Relaxed structures: SrPuO4

In SrPuO4, one Pu atom in 4 was replaced by Nb or Ta. All runs used one cell of 24 atoms, in which the atoms and the lattice relaxed.

SrPuO4 (R-3m), spin-polarized, relaxed in r2SCAN:
{"group": "R-3m", "cell": {"a": 3.948, "c": 18.215}, "sites": [["O", "6c", 0, 0, 0.1069], ["O", "6c", 0, 0, 0.3588], ["Pu", "3a", 0, 0, 0], ["Sr", "3b", 0, 0, 0.5]]}

Nb substituting for Pu in SrPuO4 (R-3m), 1 in 4, spin-polarized, relaxed in PBEsol:
24
Lattice="-4.1024 -1.9642 5.8172 4.5058 -2.4393 5.8999 -0.2098 4.4545 5.8774" pbc="T T T"
O -0.112 0.064 1.669
O -1.707 -1.001 5.298
O -0.285 2.442 5.526
O 2.189 -1.045 5.591
Nb -3.408 -1.913 5.806
Pu 1.848 0.987 5.866
Pu -1.964 1.301 5.865
O 0.129 0.108 6.366
O 0.232 -2.23 7.791
O 2.188 0.918 7.798
O -1.859 1.262 7.807
Sr 2.476 -3.326 8.665
Sr 0.054 -0.036 8.873
Sr 2.206 3.103 9.023
O -2.434 -0.986 9.742
O 2.292 -1.082 9.846
O 0.047 2.194 9.869
O -0.532 -0.23 11.249
Pu -0.007 2.202 11.759
O 0.891 -2.241 12.045
O 1.659 0.702 12.061
O -2.184 1.304 12.244
Sr 0.274 -2.089 14.515
O 0.261 0.174 15.789

Nb substituting for Pu in SrPuO4 (R-3m), 1 in 4, spin-polarized, relaxed in r2SCAN:
24
Lattice="-4.1525 -1.9697 5.8312 4.5902 -2.4827 5.9226 -0.2243 4.5018 5.8949" pbc="T T T"
O -0.113 0.093 1.647
O -1.721 -0.988 5.336
O -0.377 2.455 5.538
O 2.263 -1.051 5.619
Nb -3.422 -1.906 5.822
Pu 1.895 0.973 5.889
Pu -2.001 1.331 5.878
O 0.189 0.13 6.383
O 0.227 -2.25 7.819
O 2.255 0.912 7.821
O -1.865 1.27 7.812
Sr 2.548 -3.365 8.676
Sr 0.08 -0.034 8.901
Sr 2.251 3.115 9.065
O -2.482 -0.993 9.786
O 2.328 -1.099 9.884
O 0.043 2.225 9.886
O -0.559 -0.269 11.282
Pu -0.027 2.238 11.791
O 0.954 -2.238 12.082
O 1.675 0.645 12.127
O -2.262 1.307 12.252
Sr 0.3 -2.106 14.563
O 0.312 0.163 15.854

Ta substituting for Pu in SrPuO4 (R-3m), 1 in 4, spin-polarized, relaxed in PBEsol:
24
Lattice="-4.5 -2.4342 5.9099 4.1022 -1.9634 5.8295 0.2089 4.4444 5.887" pbc="T T T"
O 0.052 -0.125 1.832
Sr 0.066 2.142 3.098
O -2.381 -1.247 5.371
O 1.46 -0.656 5.553
O 0.674 2.316 5.576
Pu -0.208 -2.145 5.86
O -0.724 0.283 6.365
O -0.156 -2.133 7.749
O 2.084 1.127 7.764
O -2.629 1.025 7.873
Sr 2.001 -3.049 8.603
Sr -0.155 0.086 8.752
Sr 2.271 3.37 8.954
O -2.068 -1.201 9.823
O 1.981 -0.861 9.83
O 0.028 2.273 9.839
O -0.079 -0.065 11.271
Pu -2.171 -1.246 11.76
Pu 1.649 -0.939 11.763
Ta -3.617 1.97 11.82
O 1.985 1.092 12.043
O -0.48 -2.414 12.094
O -1.912 1.058 12.328
O -0.308 -0.004 15.941
